Relaxed structures: ScCuO2

In ScCuO2, a fraction x of the Cu atoms was replaced by Ag. Every composition used one cell of 16 atoms with 4 of these sites, and the atoms and the lattice relaxed.

ScCuO2 (Cmcm), relaxed in r2SCAN (VASP):
{"group": "Cmcm", "cell": {"a": 3.225, "b": 5.586, "c": 11.394}, "sites": [["Cu", "4c", 0, 0.3329, 0.25], ["O", "8f", 0, 0.3333, 0.0895], ["Sc", "4a", 0, 0, 0]]}

ScCuO2 (started in Cmcm), relaxed in PBEsol (Quantum ESPRESSO):
{"group": "P6_3/mmc", "cell": {"a": 3.198, "c": 11.301}, "sites": [["Cu", "2d", "1/3", "2/3", 0.75], ["O", "4f", "1/3", "2/3", 0.5894], ["Sc", "2a", 0, 0, 0]]}

Sc4Cu3AgO8 (Imm2), relaxed in PBEsol (Quantum ESPRESSO):
{"group": "Imm2", "cell": {"a": 3.198, "b": 23.085, "c": 5.53}, "sites": [["Ag", "2b", 0, 0.5, 0.6504], ["Cu", "2a", 0, 0, 0.6769], ["Cu", "4d", 0, 0.2492, 0.3339], ["O", "4d", 0, 0.0799, 0.672], ["O", "4d", 0, 0.1706, 0.3416], ["O", "4d", 0, 0.3278, 0.3255], ["O", "4d", 0, 0.4125, 0.6616], ["Sc", "4d", 0, 0.1305, 0.0001], ["Sc", "4d", 0, 0.3753, 0.0016]]}

Sc2CuAgO4 (C2/m), relaxed in PBEsol (Quantum ESPRESSO):
{"group": "C2/m", "cell": {"a": 24.159, "b": 3.198, "c": 5.523, "beta": 102.7}, "sites": [["Ag", "4i", 0.1258, 0, 0.4754], ["Cu", "4i", 0.1243, 0.5, 0.9484], ["O", "4i", 0.0402, 0, 0.3696], ["O", "4i", 0.046, 0.5, 0.8802], ["O", "4i", 0.2027, 0.5, 0.026], ["O", "4i", 0.2115, 0, 0.5583], ["Sc", "2a", 0, 0, 0], ["Sc", "2d", 0, 0.5, 0.5], ["Sc", "4i", 0.2451, 0, 0.2437]]}

Sc4CuAg3O8 (Imm2), relaxed in PBEsol (Quantum ESPRESSO):
{"group": "Imm2", "cell": {"a": 3.194, "b": 24.083, "c": 5.523}, "sites": [["Ag", "2a", 0, 0, 0.6521], ["Ag", "4d", 0, 0.2508, 0.3338], ["Cu", "2b", 0, 0.5, 0.6754], ["O", "4d", 0, 0.0839, 0.6623], ["O", "4d", 0, 0.1654, 0.3267], ["O", "4d", 0, 0.3361, 0.3405], ["O", "4d", 0, 0.4233, 0.6713], ["Sc", "4d", 0, 0.1201, 0.0016], ["Sc", "4d", 0, 0.3752, 0.9999]]}

ScAgO2 (P63/mmc), relaxed in r2SCAN (VASP):
{"group": "P6_3/mmc", "cell": {"a": 3.213, "c": 12.411}, "sites": [["Ag", "2c", "1/3", "2/3", 0.25], ["O", "4f", "1/3", "2/3", 0.0829], ["Sc", "2a", 0, 0, 0]]}
